Relaxed structures: Pt3Al

In Pt3Al, a fraction x of the Al atoms was replaced by Mg. Every composition used one cell of 8 atoms with 2 of these sites, and the atoms and the lattice relaxed.

Pt3Al (I4/mcm), relaxed in optB86b-vdW (VASP):
{"group": "I4/mcm", "cell": {"a": 5.485, "c": 7.912}, "sites": [["Al", "4b", 0, 0.5, 0.25], ["Pt", "4a", 0, 0, 0.25], ["Pt", "8h", 0.2099, 0.2901, 0.5]]}

Pt3Al (I4/mcm), relaxed in LAK (VASP):
{"group": "I4/mcm", "cell": {"a": 5.522, "c": 8.033}, "sites": [["Al", "4b", 0, 0.5, 0.25], ["Pt", "4a", 0, 0, 0.25], ["Pt", "8h", 0.1974, 0.3026, 0.5]]}

Pt6MgAl (Fm-3m), relaxed in PBEsol (our DFT code):
{"group": "Fm-3m", "cell": {"a": 7.78}, "sites": [["Al", "4b", 0, 0, 0.5], ["Mg", "4a", 0, 0, 0], ["Pt", "24d", 0, 0.25, 0.25]]}

Pt6MgAl (Fm-3m), relaxed in optB86b-vdW (VASP):
{"group": "Fm-3m", "cell": {"a": 7.834}, "sites": [["Al", "4b", 0, 0, 0.5], ["Mg", "4a", 0, 0, 0], ["Pt", "24d", 0, 0.25, 0.25]]}

Pt6MgAl (Fm-3m), relaxed in LAK (VASP):
{"group": "Fm-3m", "cell": {"a": 7.898}, "sites": [["Al", "4a", 0, 0, 0], ["Mg", "4b", 0, 0, 0.5], ["Pt", "24d", 0, 0.25, 0.25]]}

Pt6MgAl (Fm-3m), relaxed in r2SCAN-L (VASP):
{"group": "Fm-3m", "cell": {"a": 7.87}, "sites": [["Al", "4a", 0, 0, 0], ["Mg", "4b", 0, 0, 0.5], ["Pt", "24d", 0, 0.25, 0.25]]}

Pt6MgAl (Fm-3m), relaxed in HSE06 (our DFT code):
{"group": "Fm-3m", "cell": {"a": 7.794}, "sites": [["Al", "4b", 0, 0, 0.5], ["Mg", "4a", 0, 0, 0], ["Pt", "24d", 0, 0.25, 0.25]]}

Pt6MgAl (Fm-3m), relaxed in HISS (our DFT code):
{"group": "Fm-3m", "cell": {"a": 7.77}, "sites": [["Al", "4b", 0, 0, 0.5], ["Mg", "4a", 0, 0, 0], ["Pt", "24d", 0, 0.25, 0.25]]}

Pt3Mg (Pm-3m), relaxed in optB86b-vdW (VASP):
{"group": "Pm-3m", "cell": {"a": 3.937}, "sites": [["Mg", "1b", 0.5, 0.5, 0.5], ["Pt", "3d", 0, 0, 0.5]]}

Pt3Mg (Pm-3m), relaxed in LAK (VASP):
{"group": "Pm-3m", "cell": {"a": 3.976}, "sites": [["Mg", "1b", 0.5, 0.5, 0.5], ["Pt", "3d", 0, 0, 0.5]]}

Pt3Mg (Pm-3m), relaxed in HISS (our DFT code):
{"group": "Pm-3m", "cell": {"a": 3.905}, "sites": [["Mg", "1b", 0.5, 0.5, 0.5], ["Pt", "3d", 0, 0, 0.5]]}
